Relaxed structures: CsK3Br4

In CsK3Br4, one Br atom in 16 was replaced by S, Cl or Te. All runs used one cell of 32 atoms, in which the atoms and the lattice relaxed.

CsK3Br4 (Im-3m), relaxed in PBE (GPAW):
{"group": "Im-3m", "cell": {"a": 8.291}, "sites": [["Br", "8c", 0.25, 0.25, 0.25], ["Cs", "2a", 0, 0, 0], ["K", "6b", 0, 0, 0.5]]}

S substituting for Br in CsK3Br4 (Im-3m), 1 in 16, spin-polarized, relaxed in PBE (GPAW):
{"group": "R-3m", "cell": {"a": 11.727, "c": 28.535}, "sites": [["Br", "3b", 0, 0, 0.5], ["Br", "6c", 0, 0, 0.2492], ["Br", "9d", 0, 0.5, 0.5], ["Br", "9e", 0, 0.5, 0], ["Br", "18h", 0.0012, 0.5006, 0.7499], ["Cs", "6c", 0, 0, 0.1241], ["Cs", "6c", 0, 0, 0.3748], ["K", "18h", 0.0021, 0.5011, 0.8753], ["K", "18h", 0.0038, 0.5019, 0.6266], ["S", "3a", 0, 0, 0]]}

Cl substituting for Br in CsK3Br4 (Im-3m), 1 in 16, relaxed in PBE (GPAW):
{"group": "R-3m", "cell": {"a": 11.729, "c": 28.468}, "sites": [["Br", "3b", 0, 0, 0.5], ["Br", "6c", 0, 0, 0.2492], ["Br", "9d", 0, 0.5, 0.5], ["Br", "9e", 0, 0.5, 0], ["Br", "18h", 0.0012, 0.5006, 0.749], ["Cl", "3a", 0, 0, 0], ["Cs", "6c", 0, 0, 0.1228], ["Cs", "6c", 0, 0, 0.3746], ["K", "18h", 0.0025, 0.5013, 0.8752], ["K", "18h", 0.004, 0.502, 0.6256]]}

Te substituting for Br in CsK3Br4 (Im-3m), 1 in 16, spin-polarized, relaxed in PBE (GPAW):
{"group": "R-3m", "cell": {"a": 11.725, "c": 29.189}, "sites": [["Br", "3a", 0, 0, 0], ["Br", "6c", 0, 0, 0.2493], ["Br", "9d", 0, 0.5, 0.5], ["Br", "9e", 0, 0.5, 0], ["Br", "18h", 0.002, 0.501, 0.7473], ["Cs", "6c", 0, 0, 0.1241], ["Cs", "6c", 0, 0, 0.3718], ["K", "18h", 0.0036, 0.5018, 0.6259], ["K", "18h", 0.008, 0.504, 0.8754], ["Te", "3b", 0, 0, 0.5]]}
